Magnetic moments of La4NiGa12 (Im-3m)

The starting structure is that of Er4FeGa12 (Im-3m), with Fe replaced by Ni, and Er replaced by La.

Method
VASP relaxed the atoms and the lattice in PBE, with PBE PAW potentials (Ni_pv, Ga_d, La), a 520 eV cutoff, Gaussian smearing of 0.1 eV and 4×4×4 k-points along the computed cell's own vectors. The spins are collinear and spin–orbit coupling is left out, so no moment has an orbital part. An atom's moment is the part within a sphere round it, so the atoms' moments needn't add up to the cell's.

Computing times, on virtual CPUs of a shared server
Method | k-points | Work | Runs | Total CPU time
PBE (VASP) | 4×4×4 | 1 cell of 17 atoms, relaxed | 2 | 64 min
A total includes any relaxation, mostly from another method's geometry, and further runs for band edges, spin states, other properties or references, whose cells and meshes can differ.

The PBE formation energy is against the pure elements, each relaxed by the same method, and has no fitted corrections. In a test on known compounds, such values lay typically 0.05 eV per atom from measured enthalpies, and over 0.18 in one case of ten. It doesn't show whether the crystal is stable against other compounds.

Structure
The crystal is cubic, Im-3m (No. 229), with a = 8.911 Å. These and the sites are of the conventional cell, and the computed one has 17 atoms.

Element | Site | Position | Spin moment in PBE (μB)
Ni | 2a | 0, 0, 0 | 0.00
Ga | 12d | 0, 1/4, 1/2 | 0.00
Ga | 12e | 0, 0, 0.2890 | 0.00
La | 8c | 1/4, 1/4, 1/4 | 0.00

Results
Property | Method and value
Net spin moment of the 17-atom cell | PBE gives 0.00 μB
Formation energy | PBE gives −0.552 eV/atom
Volume | PBE gives 20.81 Å³ per atom

In PBE the state given has no atom with a moment of 0.1 μB or more, and no gap or one of under 0.1 eV. Its spins started with sizes of 1.5 μB on Ni. The crystal was relaxed from a start with parallel spins. No antiparallel start was tried, and one might keep its moments. The relaxation kept the symmetry of the atoms and their starting spins. Any distortions of under 0.02 Å were then averaged out.